Relaxed structures: PtSSe

A second layer was laid on a sheet of PtSSe, in different stackings. The atoms and the in-plane lattice relaxed, and the threefold axis kept the layers from sliding.

A sheet of PtSSe, two layers, parallel, Se over Pt, relaxed in PBE+D3(BJ) (VASP):
6
Lattice="3.6201 0 0 -1.8101 3.1351 0 0 0 21.1454" pbc="T T F"
Se 0 2.09 6.552
Pt 1.81 1.045 7.91
S 0 0 9.122
Se 1.81 1.045 12.024
Pt 0 0 13.374
S 0 2.09 14.592
